Relaxed structures: ZnS

The amount of N in ZnS was varied, by putting it in place of one S atom in cells of 32, 16 and 8 atoms. In each cell the atoms and the lattice relaxed.

N substituting for S in ZnS (F-43m), 6.25% N, relaxed in PBE (VASP):
{"group": "I-43m", "cell": {"a": 10.777}, "sites": [["N", "2a", 0, 0, 0], ["S", "6b", 0, 0, 0.5], ["S", "24g", 0.0015, 0.2462, 0.7538], ["Zn", "8c", 0.106, 0.106, 0.894], ["Zn", "24g", 0.1257, 0.373, 0.627]]}

N substituting for S in ZnS (F-43m), 12.5% N, relaxed in PBE (VASP):
{"group": "F-43m", "cell": {"a": 10.662}, "sites": [["N", "4a", 0, 0, 0], ["S", "4b", 0, 0, 0.5], ["S", "24g", 0.0037, 0.25, 0.25], ["Zn", "16e", 0.108, 0.108, 0.108], ["Zn", "16e", 0.1268, 0.1268, 0.6268]]}

N substituting for S in ZnS (F-43m), 25% N, spin-polarized, relaxed in PBE (VASP):
{"group": "P-43m", "cell": {"a": 5.218}, "sites": [["N", "1b", 0.5, 0.5, 0.5], ["S", "3d", 0, 0, 0.5], ["Zn", "4e", 0.2808, 0.2808, 0.7192]]}
